Relaxed structures: LaTaP2Cl2

In LaTaP2Cl2 at 6 GPa, every La atom was replaced by Y, Er or Lu. Each began in the structure of LaTaP2Cl2, and the atoms and the lattice relaxed at 6 GPa within its symmetry.

LaTaP2Cl2 (R-3m), at 6 GPa, relaxed in PBE:
{"group": "R-3m", "cell": {"a": 4.714, "c": 19.773}, "sites": [["Cl", "6c", 0, 0, 0.155], ["La", "3a", 0, 0, 0], ["P", "6c", 0, 0, 0.3811], ["Ta", "3b", 0, 0, 0.5]]}

YTaP2Cl2 (R-3m), at 6 GPa, relaxed in PBE:
{"group": "R-3m", "cell": {"a": 4.77, "c": 17.412}, "sites": [["Cl", "6c", 0, 0, 0.1622], ["P", "6c", 0, 0, 0.3637], ["Ta", "3b", 0, 0, 0.5], ["Y", "3a", 0, 0, 0]]}

ErTaP2Cl2 (R-3m), at 6 GPa, spin-polarized, relaxed in PBE:
{"group": "R-3m", "cell": {"a": 4.74, "c": 17.437}, "sites": [["Cl", "6c", 0, 0, 0.1624], ["Er", "3a", 0, 0, 0], ["P", "6c", 0, 0, 0.3636], ["Ta", "3b", 0, 0, 0.5]]}

LuTaP2Cl2 (R-3m), at 6 GPa, relaxed in PBE:
{"group": "R-3m", "cell": {"a": 4.735, "c": 17.188}, "sites": [["Cl", "6c", 0, 0, 0.1604], ["Lu", "3a", 0, 0, 0], ["P", "6c", 0, 0, 0.3612], ["Ta", "3b", 0, 0, 0.5]]}
